Relaxed structures: Ba2CdB2O6

In Ba2CdB2O6, a fraction x of the Ba atoms was replaced by Sr. Every composition used one cell of 11 atoms with 2 of these sites, and the atoms and the lattice relaxed.

Ba2CdB2O6 (C2/m), relaxed in LDA (VASP):
{"group": "C2/m", "cell": {"a": 9.552, "b": 5.307, "c": 6.406, "beta": 118.92}, "sites": [["B", "4i", 0.0594, 0.5, 0.755], ["Ba", "4i", 0.2107, 0, 0.6871], ["Cd", "2a", 0, 0, 0], ["O", "4i", 0.2202, 0.5, 0.8281], ["O", "8j", 0.0239, 0.2759, 0.2802]]}

Ba2CdB2O6 (C2/m), relaxed in SCAN+rVV10 (VASP):
{"group": "C2/m", "cell": {"a": 9.667, "b": 5.365, "c": 6.511, "beta": 118.8}, "sites": [["B", "4i", 0.0598, 0.5, 0.757], ["Ba", "4i", 0.2109, 0, 0.6866], ["Cd", "2a", 0, 0, 0], ["O", "4i", 0.2186, 0.5, 0.8262], ["O", "8j", 0.0223, 0.2777, 0.2766]]}

BaSrCdB2O6 (Cm), relaxed in HSE06 (our DFT code):
{"group": "Cm", "cell": {"a": 9.529, "b": 5.282, "c": 6.52, "beta": 118.47}, "sites": [["B", "2a", 0.0531, 0.5, 0.7557], ["B", "2a", 0.4486, 0, 0.2418], ["Ba", "2a", 0.2933, 0.5, 0.316], ["Cd", "2a", 0.4968, 0.5, 0.0014], ["O", "2a", 0.2124, 0.5, 0.8224], ["O", "2a", 0.2856, 0, 0.1399], ["O", "4b", 0.0331, 0.2741, 0.2909], ["O", "4b", 0.4687, 0.2234, 0.7221], ["Sr", "2a", 0.2066, 0, 0.6969]]}

BaSrCdB2O6 (Cm), relaxed in LDA (VASP):
{"group": "Cm", "cell": {"a": 9.393, "b": 5.229, "c": 6.341, "beta": 118.89}, "sites": [["B", "2a", 0.0538, 0.5, 0.7511], ["B", "2a", 0.4484, 0, 0.2481], ["Ba", "2a", 0.2909, 0.5, 0.3133], ["Cd", "2a", 0.4977, 0.5, 0.0025], ["O", "2a", 0.2161, 0.5, 0.8205], ["O", "2a", 0.2821, 0, 0.1407], ["O", "4b", 0.0345, 0.2718, 0.2992], ["O", "4b", 0.4677, 0.2252, 0.7166], ["Sr", "2a", 0.2066, 0, 0.6923]]}

BaSrCdB2O6 (Cm), relaxed in SCAN+rVV10 (VASP):
{"group": "Cm", "cell": {"a": 9.506, "b": 5.288, "c": 6.434, "beta": 118.72}, "sites": [["B", "2a", 0.0553, 0.5, 0.7534], ["B", "2a", 0.4468, 0, 0.2452], ["Ba", "2a", 0.2909, 0.5, 0.3156], ["Cd", "2a", 0.4977, 0.5, 0.0017], ["O", "2a", 0.2154, 0.5, 0.8193], ["O", "2a", 0.2826, 0, 0.1422], ["O", "4b", 0.0319, 0.2739, 0.295], ["O", "4b", 0.4703, 0.2232, 0.7199], ["Sr", "2a", 0.2069, 0, 0.6928]]}

BaSrCdB2O6 (Cm), relaxed in HISS (our DFT code):
{"group": "Cm", "cell": {"a": 9.483, "b": 5.271, "c": 6.475, "beta": 118.61}, "sites": [["B", "2a", 0.0545, 0.5, 0.755], ["B", "2a", 0.4473, 0, 0.2426], ["Ba", "2a", 0.2928, 0.5, 0.3169], ["Cd", "2a", 0.4971, 0.5, 0.0014], ["O", "2a", 0.2141, 0.5, 0.8215], ["O", "2a", 0.2839, 0, 0.1414], ["O", "4b", 0.0316, 0.2745, 0.2904], ["O", "4b", 0.4704, 0.2229, 0.7228], ["Sr", "2a", 0.2064, 0, 0.6948]]}

Sr2CdB2O6 (C2/m), relaxed in PBEsol (our DFT code):
{"group": "C2/m", "cell": {"a": 9.255, "b": 5.201, "c": 6.314, "beta": 118.2}, "sites": [["B", "4i", 0.0459, 0.5, 0.7494], ["Cd", "2a", 0, 0, 0], ["O", "4i", 0.2133, 0.5, 0.8506], ["O", "8j", 0.0432, 0.2716, 0.3004], ["Sr", "4i", 0.2048, 0, 0.6893]]}

Sr2CdB2O6 (C2/m), relaxed in r2SCAN (our DFT code):
{"group": "C2/m", "cell": {"a": 9.294, "b": 5.224, "c": 6.36, "beta": 118.33}, "sites": [["B", "4i", 0.0469, 0.5, 0.7505], ["Cd", "2a", 0, 0, 0], ["O", "4i", 0.2133, 0.5, 0.849], ["O", "8j", 0.0412, 0.273, 0.2979], ["Sr", "4i", 0.2047, 0, 0.6885]]}

Sr2CdB2O6 (C2/m), relaxed in SCAN+rVV10 (VASP):
{"group": "C2/m", "cell": {"a": 9.282, "b": 5.214, "c": 6.329, "beta": 118.4}, "sites": [["B", "4i", 0.0443, 0.5, 0.7483], ["Cd", "2a", 0, 0, 0], ["O", "4i", 0.2111, 0.5, 0.8484], ["O", "8j", 0.0437, 0.2725, 0.3004], ["Sr", "4i", 0.2045, 0, 0.6891]]}

Sr2CdB2O6 (C2/m), relaxed in HISS (our DFT code):
{"group": "C2/m", "cell": {"a": 9.251, "b": 5.207, "c": 6.347, "beta": 118.34}, "sites": [["B", "4i", 0.0474, 0.5, 0.7511], ["Cd", "2a", 0, 0, 0], ["O", "4i", 0.2135, 0.5, 0.8499], ["O", "8j", 0.0402, 0.2738, 0.2961], ["Sr", "4i", 0.2042, 0, 0.6872]]}
